Relaxed structures: Ca3V2O8

In Ca3V2O8, every Ca atom was replaced by Zn, Sr or Ba. Each began in the structure of Ca3V2O8, and the atoms and the lattice relaxed within its symmetry.

Ca3V2O8 (C2/m), relaxed in HSE06 (VASP):
{"group": "C2/m", "cell": {"a": 9.976, "b": 5.523, "c": 6.791, "beta": 114.01}, "sites": [["Ca", "2a", 0, 0, 0], ["Ca", "4i", 0.1721, 0, 0.5827], ["O", "4i", 0.1833, 0.5, 0.0623], ["O", "4i", 0.2423, 0.5, 0.6942], ["O", "8j", 0.0067, 0.2421, 0.7093], ["V", "4i", 0.1086, 0.5, 0.794]]}

Ca3V2O8 (C2/m), relaxed in PBEsol (VASP):
{"group": "C2/m", "cell": {"a": 9.823, "b": 5.479, "c": 6.802, "beta": 114.21}, "sites": [["Ca", "2a", 0, 0, 0], ["Ca", "4i", 0.1747, 0, 0.5842], ["O", "4i", 0.1822, 0.5, 0.0634], ["O", "4i", 0.2436, 0.5, 0.6941], ["O", "8j", 0.0021, 0.2391, 0.7051], ["V", "4i", 0.1065, 0.5, 0.7924]]}

Zn3V2O8 (C2/m), relaxed in PBEsol (VASP):
{"group": "C2/m", "cell": {"a": 10.386, "b": 5.733, "c": 5.322, "beta": 97.65}, "sites": [["O", "4i", 0.1779, 0.5, 0.1679], ["O", "4i", 0.1947, 0, 0.2502], ["O", "8j", 0.0695, 0.2418, 0.7616], ["V", "4i", 0.1532, 0.5, 0.8541], ["Zn", "2a", 0, 0, 0], ["Zn", "4i", 0.1611, 0, 0.5902]]}

Zn3V2O8 (C2/m), relaxed in r2SCAN (VASP):
{"group": "C2/m", "cell": {"a": 10.382, "b": 5.748, "c": 5.335, "beta": 97.88}, "sites": [["O", "4i", 0.1774, 0.5, 0.1671], ["O", "4i", 0.1958, 0, 0.2515], ["O", "8j", 0.0694, 0.2416, 0.7612], ["V", "4i", 0.1523, 0.5, 0.8535], ["Zn", "2a", 0, 0, 0], ["Zn", "4i", 0.1612, 0, 0.5908]]}

Sr3V2O8 (C2/m), relaxed in HSE06 (VASP):
{"group": "C2/m", "cell": {"a": 9.774, "b": 5.642, "c": 7.439, "beta": 115.99}, "sites": [["O", "4i", 0.1779, 0.5, 0.0335], ["O", "4i", 0.2302, 0.5, 0.697], ["O", "8j", 0.0167, 0.2531, 0.303], ["Sr", "2a", 0, 0, 0], ["Sr", "4i", 0.2017, 0, 0.605], ["V", "4i", 0.0941, 0.5, 0.7822]]}

Sr3V2O8 (started in C2/m), relaxed in PBEsol (VASP) (doubtful: it relaxed to a cell whose proportions differ from the given one's by over 8%):
{"group": "R-3m", "cell": {"a": 5.582, "c": 20.048}, "sites": [["O", "6c", 0, 0, 0.3216], ["O", "18h", 0.0008, 0.5004, 0.7685], ["Sr", "3a", 0, 0, 0], ["Sr", "6c", 0, 0, 0.202], ["V", "6c", 0, 0, 0.4062]]}

Sr3V2O8 (C2/m), relaxed in r2SCAN (VASP):
{"group": "C2/m", "cell": {"a": 9.731, "b": 5.618, "c": 7.463, "beta": 115.76}, "sites": [["O", "4i", 0.178, 0.5, 0.0342], ["O", "4i", 0.2312, 0.5, 0.6953], ["O", "8j", 0.018, 0.2508, 0.3047], ["Sr", "2a", 0, 0, 0], ["Sr", "4i", 0.2019, 0, 0.6058], ["V", "4i", 0.0938, 0.5, 0.7816]]}

Ba3V2O8 (C2/m), relaxed in HSE06 (VASP) (doubtful: two programs disagree under PBEsol):
{"group": "C2/m", "cell": {"a": 10.063, "b": 5.808, "c": 7.836, "beta": 115.36}, "sites": [["Ba", "2a", 0, 0, 0], ["Ba", "4i", 0.2051, 0, 0.6152], ["O", "4i", 0.1723, 0.5, 0.0171], ["O", "4i", 0.2261, 0.5, 0.6983], ["O", "8j", 0.014, 0.2599, 0.3018], ["V", "4i", 0.093, 0.5, 0.7789]]}

Ba3V2O8 (started in C2/m), relaxed in PBEsol (VASP) (doubtful: two programs disagree under PBEsol):
{"group": "R-3m", "cell": {"a": 5.737, "c": 21.156}, "sites": [["Ba", "3a", 0, 0, 0], ["Ba", "6c", 0, 0, 0.2049], ["O", "6c", 0, 0, 0.3267], ["O", "18h", 0.0079, 0.5039, 0.232], ["V", "6c", 0, 0, 0.4072]]}

Ba3V2O8 (C2/m), relaxed in r2SCAN (VASP) (doubtful: two programs disagree under PBEsol):
{"group": "C2/m", "cell": {"a": 10.033, "b": 5.793, "c": 7.86, "beta": 115.18}, "sites": [["Ba", "2a", 0, 0, 0], ["Ba", "4i", 0.205, 0, 0.615], ["O", "4i", 0.1727, 0.5, 0.0179], ["O", "4i", 0.2271, 0.5, 0.6968], ["O", "8j", 0.015, 0.2579, 0.3032], ["V", "4i", 0.0929, 0.5, 0.7784]]}

Sr3V2O8 (C2/m), held on the lattice of Ca3V2O8, relaxed in HSE06 (VASP):
{"group": "C2/m", "cell": {"a": 9.978, "b": 5.523, "c": 6.791, "beta": 114.0}, "sites": [["O", "4i", 0.1626, 0.5, 0.0483], ["O", "4i", 0.2361, 0.5, 0.7014], ["O", "8j", 0.0063, 0.2459, 0.3046], ["Sr", "2a", 0, 0, 0], ["Sr", "4i", 0.1865, 0, 0.5935], ["V", "4i", 0.0949, 0.5, 0.7823]]}

Sr3V2O8 (C2/m), held on the lattice of Ca3V2O8, relaxed in PBEsol (VASP):
{"group": "C2/m", "cell": {"a": 9.822, "b": 5.479, "c": 6.802, "beta": 114.22}, "sites": [["O", "4i", 0.1606, 0.5, 0.0473], ["O", "4i", 0.2376, 0.5, 0.701], ["O", "8j", 0.0112, 0.243, 0.3089], ["Sr", "2a", 0, 0, 0], ["Sr", "4i", 0.1905, 0, 0.5968], ["V", "4i", 0.0925, 0.5, 0.7793]]}

Sr3V2O8 (C2/m), held on the lattice of Ca3V2O8, relaxed in r2SCAN (VASP):
{"group": "C2/m", "cell": {"a": 9.797, "b": 5.506, "c": 6.882, "beta": 114.52}, "sites": [["O", "4i", 0.1639, 0.5, 0.0451], ["O", "4i", 0.236, 0.5, 0.6997], ["O", "8j", 0.013, 0.2449, 0.3086], ["Sr", "2a", 0, 0, 0], ["Sr", "4i", 0.1928, 0, 0.5975], ["V", "4i", 0.0921, 0.5, 0.7791]]}
